HfNb3Si4 (Pm)

This crystal was derived from HfTi3Si4 (Pm; itself made from TiSi by substitution) by replacing Ti by Nb.

Method
GPAW relaxed the cell in PBEsol, with GPAW's PBE PAW data sets, plane waves to 550 eV, Gaussian smearing of 0.1 eV. A copy was also relaxed with the machine-learned potential PET-OMat-S and rev-vdW-DF2 (VASP).

Computing times, on virtual CPUs of a shared server
Method | k-points | One run
PBEsol (GPAW) | 7×10×5 | 1.9 min on 6 CPUs
rev-vdW-DF2 (VASP) | 7×10×5 | not given
r2SCAN (VASP) | 7×10×5 | not given
PET-OMat-S | n/a | under 1 s on 1 CPU
One run is the wall time to compute the 8-atom cell from scratch, at fixed geometry with those k-points, plus any analysis of its bands, orbitals and charges, which differs between methods.

The density of states is a broadened average over interpolated bands, and can be 20% or more from the value at the Fermi level itself.

Structure
The crystal is monoclinic (Pm). Its primitive cell in POSCAR format:
HfNb3Si4
1.0
5.0638 0 0.0001
0 3.7376 0
-0.0626 0 6.5726
Si Nb Hf
4 3 1
Direct
0.8548 0.5 0.5476
0.1415 0 0.4628
0.3637 0 0.9499
0.6386 0.5 0.04
0.3706 0.5 0.678
0.6277 0 0.32
0.8754 0 0.826
0.1278 0.5 0.1758

Stability
At 0 K, PET-OMat-S finds no imaginary vibration in a supercell of 64 atoms.

Properties
Formation energy (eV/atom): PBEsol gives −0.691, PET-OMat-S gives −0.639, rev-vdW-DF2 gives −0.599
Volume per atom (Å³): PBEsol gives 15.55, PET-OMat-S gives 15.93, rev-vdW-DF2 gives 15.86
Bulk modulus (GPa): PET-OMat-S gives 178
Density of states at E_F (states/eV per atom): PBEsol gives 0.53, rev-vdW-DF2 gives 0.55

It has no band gap in PBEsol, and the states at the Fermi level are mainly Nb d.